Relaxed structures: La2Ni3ZnSb4

In La2Ni3ZnSb4, every Ni atom was replaced by Fe, Co, Pd or Pt. Each began in the structure of La2Ni3ZnSb4, and the atoms and the lattice relaxed within its symmetry.

La2Ni3ZnSb4 (P-4m2), unstable to distortion according to a learned potential, relaxed in SOGGA (VASP):
{"group": "P-4m2", "cell": {"a": 4.482, "c": 10.003}, "sites": [["La", "2g", 0, 0.5, 0.2477], ["Ni", "1a", 0, 0, 0], ["Ni", "2g", 0, 0.5, 0.6175], ["Sb", "1c", 0.5, 0.5, 0.5], ["Sb", "1d", 0, 0, 0.5], ["Sb", "2g", 0, 0.5, 0.8642], ["Zn", "1b", 0.5, 0.5, 0]]}

La2Ni3ZnSb4 (P-4m2), unstable to distortion according to a learned potential, relaxed in r2SCAN (VASP):
{"group": "P-4m2", "cell": {"a": 4.546, "c": 10.143}, "sites": [["La", "2g", 0, 0.5, 0.2482], ["Ni", "1a", 0, 0, 0], ["Ni", "2g", 0, 0.5, 0.616], ["Sb", "1c", 0.5, 0.5, 0.5], ["Sb", "1d", 0, 0, 0.5], ["Sb", "2g", 0, 0.5, 0.8638], ["Zn", "1b", 0.5, 0.5, 0]]}

La2Fe3ZnSb4 (P-4m2), spin-polarized, relaxed in SOGGA (VASP):
{"group": "P-4m2", "cell": {"a": 4.42, "c": 10.316}, "sites": [["Fe", "1a", 0, 0, 0], ["Fe", "2g", 0, 0.5, 0.615], ["La", "2g", 0, 0.5, 0.2611], ["Sb", "1c", 0.5, 0.5, 0.5], ["Sb", "1d", 0, 0, 0.5], ["Sb", "2g", 0, 0.5, 0.8524], ["Zn", "1b", 0.5, 0.5, 0]]}

La2Pd3ZnSb4 (P-4m2), unstable to distortion according to a learned potential, relaxed in SOGGA (VASP):
{"group": "P-4m2", "cell": {"a": 4.555, "c": 10.689}, "sites": [["La", "2g", 0, 0.5, 0.2456], ["Pd", "1a", 0, 0, 0], ["Pd", "2g", 0, 0.5, 0.629], ["Sb", "1c", 0.5, 0.5, 0.5], ["Sb", "1d", 0, 0, 0.5], ["Sb", "2g", 0, 0.5, 0.8682], ["Zn", "1b", 0.5, 0.5, 0]]}

La2Pd3ZnSb4 (P-4m2), unstable to distortion according to a learned potential, relaxed in r2SCAN (VASP):
{"group": "P-4m2", "cell": {"a": 4.616, "c": 10.877}, "sites": [["La", "2g", 0, 0.5, 0.2458], ["Pd", "1a", 0, 0, 0], ["Pd", "2g", 0, 0.5, 0.6285], ["Sb", "1c", 0.5, 0.5, 0.5], ["Sb", "1d", 0, 0, 0.5], ["Sb", "2g", 0, 0.5, 0.8672], ["Zn", "1b", 0.5, 0.5, 0]]}

La2Pt3ZnSb4 (P-4m2), unstable to distortion according to a learned potential, relaxed in SOGGA (VASP):
{"group": "P-4m2", "cell": {"a": 4.682, "c": 10.182}, "sites": [["La", "2g", 0, 0.5, 0.2428], ["Pt", "1a", 0, 0, 0], ["Pt", "2g", 0, 0.5, 0.6213], ["Sb", "1c", 0.5, 0.5, 0.5], ["Sb", "1d", 0, 0, 0.5], ["Sb", "2g", 0, 0.5, 0.8736], ["Zn", "1b", 0.5, 0.5, 0]]}

La2Pt3ZnSb4 (P-4m2), unstable to distortion according to a learned potential, relaxed in r2SCAN (VASP):
{"group": "P-4m2", "cell": {"a": 4.754, "c": 10.258}, "sites": [["La", "2g", 0, 0.5, 0.2415], ["Pt", "1a", 0, 0, 0], ["Pt", "2g", 0, 0.5, 0.6192], ["Sb", "1c", 0.5, 0.5, 0.5], ["Sb", "1d", 0, 0, 0.5], ["Sb", "2g", 0, 0.5, 0.8734], ["Zn", "1b", 0.5, 0.5, 0]]}

La2Pd3ZnSb4 (P-4m2), held on the lattice of La2Ni3ZnSb4, relaxed in PBEsol (VASP):
{"group": "P-4m2", "cell": {"a": 4.511, "c": 10.011}, "sites": [["La", "2g", 0, 0.5, 0.2452], ["Pd", "1a", 0, 0, 0], ["Pd", "2g", 0, 0.5, 0.6251], ["Sb", "1c", 0.5, 0.5, 0.5], ["Sb", "1d", 0, 0, 0.5], ["Sb", "2g", 0, 0.5, 0.8722], ["Zn", "1b", 0.5, 0.5, 0]]}

La2Pd3ZnSb4 (P-4m2), held on the lattice of La2Ni3ZnSb4, relaxed in SOGGA (VASP):
{"group": "P-4m2", "cell": {"a": 4.483, "c": 9.998}, "sites": [["La", "2g", 0, 0.5, 0.2454], ["Pd", "1a", 0, 0, 0], ["Pd", "2g", 0, 0.5, 0.6256], ["Sb", "1c", 0.5, 0.5, 0.5], ["Sb", "1d", 0, 0, 0.5], ["Sb", "2g", 0, 0.5, 0.872], ["Zn", "1b", 0.5, 0.5, 0]]}

La2Pd3ZnSb4 (P-4m2), held on the lattice of La2Ni3ZnSb4, relaxed in r2SCAN (VASP):
{"group": "P-4m2", "cell": {"a": 4.546, "c": 10.142}, "sites": [["La", "2g", 0, 0.5, 0.2452], ["Pd", "1a", 0, 0, 0], ["Pd", "2g", 0, 0.5, 0.6249], ["Sb", "1c", 0.5, 0.5, 0.5], ["Sb", "1d", 0, 0, 0.5], ["Sb", "2g", 0, 0.5, 0.8715], ["Zn", "1b", 0.5, 0.5, 0]]}
